Relaxed structures: Ge3Si3N8

The amount of O in Ge3Si3N8 was varied, by putting it in place of one N atom (site 6 of 8) in cells of 28 and 14 atoms. In each cell the atoms and the lattice relaxed.

O substituting for N (site 6 of 8) in Ge3Si3N8 (Pm), 6.25% O, relaxed in PBEsol (GPAW):
28
Lattice="0 6.0167 0 -7.8842 0 0.0014 3.9407 3.0084 6.8968" pbc="T T T"
N -2.416 3.008 0.106
N -2.447 6.017 0.102
Ge -2.522 1.508 1.154
Ge -2.522 4.509 1.154
Ge -5.57 1.479 1.557
Ge -5.57 4.538 1.557
N -6.457 3.008 2.025
N -1.114 1.514 2.325
N -1.114 4.502 2.325
O -6.545 6.017 2.26
N -3.909 1.52 2.367
N -3.909 4.496 2.367
Ge -0.208 3.008 2.833
Ge -0.373 6.017 2.965
Si -3.704 4.507 4.107
Si -3.704 7.527 4.107
N -2.886 3.008 4.633
N -2.879 6.017 4.611
N 0.031 3.008 4.66
N 0.007 6.017 4.745
N 2.529 4.514 4.793
N 2.529 7.519 4.793
Si 1.679 3.008 5.257
Si 1.681 6.017 5.266
Si -1.426 3.008 5.648
Si -1.461 6.017 5.693
N -1.464 4.503 6.583
N -1.464 7.53 6.583

O substituting for N (site 6 of 8) in Ge3Si3N8 (Pm), 12.5% O, relaxed in PBEsol (GPAW):
14
Lattice="0 3.0223 0 7.7257 0 -0.1103 -3.7646 0 -6.9572" pbc="T T T"
N 1.573 0 -6.929
Ge 1.417 1.511 -5.89
Ge -1.676 1.511 -5.444
N 2.91 1.511 -4.789
N 0.032 1.511 -4.668
O -2.34 0 -4.408
Ge 3.604 0 -4.065
Si 0.261 1.511 -2.92
N 1.103 0 -2.462
N 3.921 0 -2.278
N 6.428 1.511 -2.162
Si 5.581 0 -1.712
Si 2.466 0 -1.32
N 2.447 1.511 -0.425
